Relaxed structures: MoS2

A second layer was laid on a sheet of MoS2, in different stackings. The atoms and the in-plane lattice relaxed, and the threefold axis kept the layers from sliding.

A sheet of MoS2, two layers, parallel, S over Mo, relaxed in PBE+D3(BJ) (GPAW):
6
Lattice="3.1518 0 0 -1.5759 2.7295 0 0 0 22.2739" pbc="T T F"
S 0 0 6.558
Mo 0 1.82 8.126
S 0 0 9.692
S 0 1.82 12.583
Mo 1.576 0.91 14.148
S 0 1.82 15.716
